Relaxed structures: ScInNb2S4Se4

Sheets with different numbers of layers were taken from layered ScInNb2S4Se4, stacked as in the bulk. Each sheet stands free in vacuum, and its atoms and in-plane lattice relaxed.

A sheet of ScInNb2S4Se4 (Cm), 1 layer, relaxed in PBE+D3(BJ):
12
Lattice="7.009 0 0 -3.5045 6.472 0 0 0 16.1497" pbc="T T F"
Se -1.752 5.686 6.512
Se 0.105 1.981 6.557
Se 3.399 1.981 6.557
Se 1.752 5.408 6.657
In -1.752 3.353 7.833
Sc 1.752 3.195 8.264
Nb 0.027 6.381 8.359
Nb 3.477 6.381 8.359
S 5.257 1.094 9.559
S -0.054 4.399 9.63
S 3.558 4.399 9.63
S 1.752 1.046 9.659

A sheet of ScInNb2S4Se4 (Cm), 2 layers, relaxed in PBE+D3(BJ):
24
Lattice="7.0155 0 0 -3.5077 6.4623 0 0 0 21.9776" pbc="T T F"
Se -1.754 5.664 6.475
Se 0.097 1.974 6.55
Se 3.411 1.974 6.55
Se 1.754 5.358 6.63
In -1.754 3.346 7.838
Sc 1.754 3.167 8.259
Nb 0.024 6.352 8.317
Nb 3.484 6.352 8.317
S 5.262 1.072 9.507
S 1.754 0.995 9.635
S -0.039 4.386 9.622
S 3.547 4.386 9.622
Se -0.101 2.008 12.417
Se 3.609 2.008 12.417
Se 1.754 5.68 12.361
Se -1.754 5.411 12.5
In 1.754 3.366 13.707
Sc 5.262 3.211 14.118
Nb -0.027 6.392 14.189
Nb 3.535 6.392 14.189
S 1.754 1.109 15.399
S 5.262 1.057 15.501
S 0.048 4.418 15.481
S 3.46 4.418 15.481
